Relaxed structures: MgCd7Te8

In MgCd7Te8, one Te atom in 24 (site 1 of 4) was replaced by As or Sb. All runs used one cell of 48 atoms, in which the atoms and the lattice relaxed.

MgCd7Te8 (Fmm2), relaxed in r2SCAN (our DFT code):
{"group": "Fmm2", "cell": {"a": 9.258, "b": 18.511, "c": 13.09}, "sites": [["Cd", "4a", 0, 0, 0.8743], ["Cd", "8c", 0, 0.2493, 0.3753], ["Cd", "16e", 0.2495, 0.1246, 0.625], ["Mg", "4a", 0, 0, 0.3751], ["Te", "8b", 0.25, 0.25, 0.2497], ["Te", "8c", 0, 0.1232, 0.4989], ["Te", "8c", 0, 0.1252, 0.9998], ["Te", "8d", 0.247, 0, 0.2516]]}

As substituting for Te (site 1 of 4) in MgCd7Te8 (Fmm2), 1 in 24, relaxed in r2SCAN (our DFT code):
48
Lattice="0 -9.2027 6.5353 0 -9.2033 -6.5362 13.8489 0.0003 6.5357" pbc="T T T"
Te 2.314 -9.205 -3.226
Te 6.918 -9.205 -3.226
Cd 0.019 -13.778 -1.633
Mg 0.014 -9.215 -1.637
Mg 9.218 -9.215 -1.637
Cd 0.013 -4.612 -1.639
Cd 4.616 -9.403 -1.526
Te 0.016 -16.101 0.002
Te 0.037 -11.471 0.006
As 4.616 -11.503 0.009
Te 9.196 -11.471 0.006
Te 0.017 -6.934 -0.01
Te 4.616 -6.941 -0.025
Te 9.216 -6.934 -0.01
Cd 2.495 -11.495 1.496
Cd 6.737 -11.495 1.496
Cd 2.343 -16.111 1.645
Cd 6.89 -16.111 1.645
Cd 11.512 -11.498 1.63
Cd 2.332 -6.913 1.647
Cd 6.901 -6.913 1.647
Cd 11.535 -6.91 1.62
Cd 2.311 -2.293 1.644
Cd 6.921 -2.293 1.644
Te 2.313 -13.774 3.244
Te 6.92 -13.774 3.244
Te 11.544 -13.809 3.269
Te 2.336 -9.234 3.27
Te 6.897 -9.234 3.27
Te 11.569 -9.201 3.292
Te 2.344 -4.6 3.287
Te 6.889 -4.6 3.287
Te 11.537 -4.606 3.27
Cd 4.616 -13.813 4.89
Cd 9.22 -13.815 4.897
Cd 0.011 -9.204 4.885
Mg 4.616 -9.187 4.883
Cd 9.222 -9.204 4.885
Cd 9.214 -4.575 4.903
Cd 4.616 -4.41 5.031
Te 4.616 -11.473 6.518
Te 9.24 -11.508 6.54
Te 4.616 -6.892 6.497
Te 9.217 -6.898 6.538
Te 13.842 -2.304 6.541
Cd 11.57 -11.498 8.166
Cd 11.546 -6.91 8.156
Te 11.513 -9.201 9.828

As substituting for Te (site 1 of 4) in MgCd7Te8 (Fmm2), 1 in 24, relaxed in PBEsol (our DFT code):
48
Lattice="0 -9.111 6.4717 0 -9.1115 -6.4725 13.715 0.0003 6.4721" pbc="T T T"
Te 2.304 -9.112 -3.205
Te 6.839 -9.112 -3.205
Cd 0.019 -13.647 -1.62
Mg 0.014 -9.124 -1.623
Mg 9.129 -9.124 -1.623
Cd 0.013 -4.561 -1.623
Cd 4.572 -9.303 -1.514
Te 0.016 -15.941 0.004
Te 0.038 -11.372 0.013
As 4.572 -11.385 0.012
Te 9.106 -11.372 0.013
Te 0.017 -6.852 -0.004
Te 4.572 -6.875 -0.024
Te 9.126 -6.852 -0.004
Cd 2.466 -11.384 1.488
Cd 6.678 -11.384 1.488
Cd 2.319 -15.946 1.628
Cd 6.824 -15.946 1.628
Cd 11.403 -11.387 1.614
Cd 2.31 -6.841 1.631
Cd 6.833 -6.841 1.631
Cd 11.424 -6.837 1.603
Cd 2.288 -2.275 1.627
Cd 6.856 -2.275 1.627
Te 11.432 -13.671 3.24
Te 2.29 -13.635 3.215
Te 6.853 -13.635 3.215
Te 2.302 -9.144 3.229
Te 6.842 -9.144 3.229
Te 11.426 -4.56 3.24
Te 11.445 -9.109 3.251
Te 2.322 -4.555 3.257
Te 6.821 -4.555 3.257
Cd 4.572 -13.681 4.842
Cd 9.131 -13.672 4.849
Cd 0.011 -9.11 4.84
Mg 4.572 -9.095 4.838
Cd 9.132 -9.11 4.84
Cd 9.125 -4.535 4.853
Cd 4.572 -4.364 4.977
Te 4.572 -6.806 6.438
Te 4.572 -11.375 6.461
Te 9.15 -11.39 6.478
Te 9.127 -6.83 6.477
Te 13.708 -2.279 6.478
Cd 11.456 -11.387 8.086
Cd 11.434 -6.837 8.075
Te 11.413 -9.109 9.723

As substituting for Te (site 1 of 4) in MgCd7Te8 (Fmm2), 1 in 24, relaxed in HSE06 (VASP):
48
Lattice="0 -9.1861 6.5307 0 -9.1914 -6.5382 13.8846 0.0026 6.5344" pbc="T T T"
Te 2.316 -9.194 -3.225
Te 6.94 -9.194 -3.225
Cd 0.015 -13.752 -1.64
Mg 0.012 -9.201 -1.643
Mg 9.245 -9.201 -1.643
Cd 0.009 -4.609 -1.643
Cd 4.628 -9.386 -1.543
Te 0.014 -16.075 -0.002
As 4.628 -11.49 0.017
Te 0.035 -11.448 0.004
Te 9.221 -11.448 0.004
Te 0.016 -6.93 -0.012
Te 4.628 -6.935 -0.02
Te 9.24 -6.93 -0.012
Cd 2.494 -11.471 1.495
Cd 6.762 -11.471 1.495
Cd 2.344 -16.084 1.634
Cd 6.913 -16.084 1.634
Cd 11.542 -11.477 1.624
Cd 2.334 -6.904 1.641
Cd 6.923 -6.904 1.641
Cd 11.565 -6.9 1.615
Cd 2.314 -2.288 1.635
Te 2.319 -13.755 3.244
Te 6.937 -13.755 3.244
Te 11.574 -13.787 3.264
Te 2.342 -9.216 3.276
Te 6.915 -9.216 3.276
Te 11.6 -9.186 3.293
Te 2.345 -4.591 3.284
Te 6.911 -4.591 3.284
Te 11.567 -4.598 3.267
Cd 4.628 -13.788 4.88
Cd 9.248 -13.795 4.887
Cd 0.007 -9.188 4.883
Mg 4.628 -9.167 4.875
Cd 9.249 -9.188 4.883
Cd 9.241 -4.561 4.898
Cd 4.628 -4.403 5.008
Te 9.265 -11.491 6.536
Te 4.628 -11.449 6.514
Te 4.628 -6.879 6.499
Te 9.242 -6.884 6.536
Te 13.876 -2.302 6.54
Cd 11.576 -6.897 8.15
Cd 6.943 -11.474 8.166
Cd 11.599 -11.474 8.159
Te 11.541 -9.183 9.827

Sb substituting for Te (site 1 of 4) in MgCd7Te8 (Fmm2), 1 in 24, relaxed in r2SCAN (our DFT code):
48
Lattice="0 -9.2277 6.5551 0 -9.23 -6.5584 13.8893 0.0012 6.5567" pbc="T T T"
Te 2.292 -9.217 -3.27
Cd 0.015 -13.816 -1.641
Cd 4.63 -9.306 -1.637
Mg 0.009 -9.241 -1.644
Mg 9.251 -9.241 -1.644
Sb 4.63 -11.537 0.009
Te 9.265 -11.504 -0.001
Te 9.261 -6.966 -0.011
Te 4.63 -6.937 -0.017
Te 0.002 -2.312 0.001
Cd 2.331 -16.138 1.627
Cd 6.929 -16.138 1.627
Cd 2.374 -11.524 1.592
Cd 6.886 -11.524 1.592
Cd 11.573 -11.531 1.638
Cd 2.319 -6.949 1.63
Cd 6.941 -6.949 1.63
Cd 11.569 -6.929 1.642
Cd 2.321 -2.3 1.643
Cd 6.939 -2.3 1.643
Te 6.967 -18.445 3.285
Te 2.304 -13.837 3.282
Te 6.955 -13.837 3.282
Te 11.578 -13.844 3.28
Te 2.324 -9.234 3.31
Te 6.936 -9.234 3.31
Te 11.604 -9.23 3.303
Te 2.32 -4.627 3.263
Te 6.94 -4.627 3.263
Te 11.571 -4.615 3.282
Cd 9.265 -13.862 4.928
Cd 4.63 -13.836 4.907
Mg 4.63 -9.225 4.899
Cd 9.268 -9.219 4.919
Cd 9.245 -4.586 4.917
Cd 13.884 -4.633 4.929
Cd 4.63 -4.543 4.94
Te 4.63 -11.503 6.541
Te 13.887 -6.965 6.546
Te 4.63 -6.938 6.526
Te 13.887 -16.133 6.558
Te 9.258 -11.54 6.556
Te 13.884 -11.503 6.555
Te 9.261 -6.904 6.559
Cd 11.576 -11.53 8.195
Cd 11.58 -6.928 8.199
Te 11.545 -9.229 9.86
Cd 13.88 -9.218 11.475

Sb substituting for Te (site 1 of 4) in MgCd7Te8 (Fmm2), 1 in 24, relaxed in PBEsol (our DFT code):
48
Lattice="0 -9.1371 6.4915 0 -9.1371 -6.4914 13.7548 0 6.4914" pbc="T T T"
Te 2.284 -9.123 -3.245
Cd 0.014 -13.684 -1.624
Mg 0.012 -9.152 -1.627
Cd 4.585 -9.209 -1.617
Mg 9.158 -9.152 -1.627
Sb 4.585 -11.418 0.013
Te 9.174 -11.405 0.009
Te 4.585 -6.87 -0.014
Te 9.172 -6.884 -0.004
Te 0.004 -2.286 0.002
Cd 2.308 -15.975 1.611
Cd 6.862 -15.975 1.611
Cd 2.348 -11.416 1.581
Cd 6.822 -11.416 1.581
Cd 11.464 -11.42 1.623
Cd 2.297 -6.876 1.614
Cd 6.873 -6.876 1.614
Cd 11.458 -6.857 1.628
Cd 2.298 -2.281 1.629
Cd 6.871 -2.281 1.629
Te 6.886 -18.26 3.246
Te 2.299 -4.582 3.236
Te 6.871 -4.582 3.236
Te 2.282 -13.699 3.254
Te 6.888 -13.699 3.254
Te 11.465 -13.705 3.252
Te 2.289 -9.143 3.268
Te 6.881 -9.143 3.268
Te 11.481 -9.139 3.263
Te 11.459 -4.568 3.252
Mg 4.585 -9.136 4.85
Cd 4.585 -13.706 4.86
Cd 9.174 -13.721 4.88
Cd 9.179 -9.127 4.874
Cd 13.751 -4.584 4.88
Cd 4.585 -4.497 4.891
Cd 9.156 -4.547 4.867
Te 13.752 -15.975 6.496
Te 4.585 -11.405 6.484
Te 9.166 -11.423 6.493
Te 13.75 -11.405 6.5
Te 4.585 -6.856 6.466
Te 13.752 -6.884 6.488
Te 9.172 -6.837 6.496
Cd 11.46 -11.42 8.114
Cd 11.466 -6.857 8.119
Te 11.443 -9.139 9.755
Cd 13.746 -9.127 11.365

Sb substituting for Te (site 1 of 4) in MgCd7Te8 (Fmm2), 1 in 24, relaxed in HSE06 (VASP):
48
Lattice="0 -9.2211 6.5448 0 -9.229 -6.5559 13.9187 0.0039 6.5504" pbc="T T T"
Te 2.294 -9.222 -3.264
Te 6.985 -9.222 -3.264
Cd 4.64 -9.294 -1.651
Cd 0.011 -13.809 -1.644
Mg 0.005 -9.237 -1.646
Mg 9.274 -9.237 -1.646
Te -0.001 -16.128 -0.003
Sb 4.64 -11.542 0.019
Te 9.29 -11.495 -0.006
Te -0.001 -6.966 -0.015
Te 9.28 -6.966 -0.015
Te 4.64 -6.942 -0.013
Te 0.002 -2.314 -0.002
Cd 2.334 -16.132 1.619
Cd 6.945 -16.132 1.619
Cd 2.368 -11.509 1.585
Cd 6.911 -11.509 1.585
Cd 11.602 -11.523 1.632
Cd 2.319 -6.947 1.627
Cd 6.96 -6.947 1.627
Cd 11.593 -6.926 1.635
Cd 2.323 -2.299 1.633
Te 2.313 -13.83 3.272
Te 6.966 -13.83 3.272
Te 11.603 -13.838 3.271
Te 2.331 -9.227 3.311
Te 6.948 -9.227 3.311
Te 11.631 -9.224 3.299
Te 2.321 -4.623 3.258
Te 6.959 -4.623 3.258
Te 11.594 -4.613 3.276
Cd 9.284 -13.856 4.911
Cd 4.64 -13.827 4.895
Mg 4.64 -9.216 4.89
Cd 9.291 -9.213 4.911
Cd 9.268 -4.58 4.912
Cd 13.913 -4.631 4.916
Cd 4.64 -4.542 4.913
Te 4.64 -11.493 6.529
Te 9.278 -11.535 6.543
Te 13.907 -11.491 6.545
Te 4.64 -6.93 6.522
Te 9.28 -6.899 6.553
Cd 6.956 -11.52 8.178
Cd 11.596 -11.52 8.182
Cd 11.604 -6.922 8.186
Te 11.567 -9.22 9.849
Cd 13.907 -9.209 11.462
